Tetragonal KCr4F13 from first principles

The starting structure is that of KSb4F13 (I-4), with Sb replaced by Cr.

VASP relaxed the atoms and the lattice in PBE+U, with PBE PAW potentials (F, K_sv, Cr_pv), a 520 eV cutoff, Gaussian smearing of 0.05 eV, U = 3.7 eV on Cr d and 5×5×5 k-points along the computed cell's own vectors. r2SCAN was run once at that geometry, with no U, from the same starting spins. Its potential for Cr has the 3p shell in the core. The spins are collinear and spin–orbit coupling is left out, so no moment has an orbital part. An atom's moment is the part within a sphere round it, so the atoms' moments needn't add up to the cell's. In a test, such moments on V to Ni lay typically 0.2 to 0.4 μB from measured ordered moments. In a test, a search of spin orders like the one below ended with antiparallel spins for three in four known antiferromagnets, and with parallel ones for seven in eight ferromagnets.

Computing times, on virtual CPUs of a shared server
Method | k-points | Work | Runs | Total CPU time
PBE+U (VASP) | 5×5×5 | 1 cell of 18 atoms, relaxed | 6 | 4.9 h
r2SCAN (VASP) | 5×5×5 | 1 cell of 18 atoms, fixed geometry | 1 | 2.2 h
A total includes any relaxation, mostly from another method's geometry, and further runs for band edges, spin states, other properties or references, whose cells and meshes can differ.

A machine-learned potential finds that the relaxed structure, once disturbed, distorts and gains about 64 meV per atom or more. The PBE+U formation energy is against the pure elements, each relaxed by the same method but with no U on Cr. It includes the fitted corrections of Wang et al. (2021) that the Materials Project uses: −0.462 eV for each F and −1.999 eV for each Cr. In a test on known compounds, such values lay typically 0.05 eV per atom from measured enthalpies, and over 0.18 in one case of ten. It doesn't show whether the crystal is stable against other compounds.

Net spin moment of the 18-atom cell: PBE+U gives 0.00 μB, r2SCAN gives 0.00 μB
Formation energy: PBE+U gives −2.842 eV/atom
Volume: PBE+U gives 12.10 Å³ per atom

In PBE+U the state given has antiparallel spins that cancel, and a gap at the computed k-points. Its spins started with sizes of 4 μB on Cr. The crystal was first relaxed from a start with parallel spins, and two other patterns of signs were then tried at that geometry. The lower lay 11 meV per atom of Cr below the first state, so it was relaxed in its turn and is the one given. The first had parallel spins, with a net moment of 12.00 μB for this cell. An order that wasn't tried may lie lower. The relaxation kept the symmetry of the atoms and their starting spins. Any distortions of under 0.02 Å were then averaged out.

The crystal is tetragonal (I-4). Its 18-atom cell in extended XYZ format, in Å:
18
Lattice="-4.6066 4.6066 2.565 4.6066 -4.6066 2.565 4.6066 4.6066 -2.565" pbc="T T T"
F 2.427 -1.026 1.639
F 1.026 2.427 3.491
F 3.581 2.179 0.926
F 2.179 5.632 -0.926
F 3.471 -3.388 1.959
F 4.607 0 1.283
F 0.808 6.125 1.678
F -1.519 5.415 0.887
F 1.519 3.799 0.887
F -0.808 3.088 1.678
F 1.135 7.995 -0.606
F 1.218 1.135 0.606
F 3.388 3.471 3.171
K 0 0 2.565
Cr 4.431 1.921 2.548
Cr -1.921 4.431 2.582
Cr 6.527 0.175 0.017
Cr 0.175 2.686 -0.017

Spin moments in μB, in the same order of atoms:
PBE+U: −0.01 0.01 0.01 −0.01 0.01 0.00 0.00 0.00 0.00 0.00 0.01 −0.01 −0.01 0.00 2.91 −2.91 −2.91 2.91
r2SCAN: −0.02 0.02 0.02 −0.02 0.00 0.00 0.01 0.00 0.00 0.01 0.00 0.00 0.00 0.00 2.85 −2.85 −2.85 2.85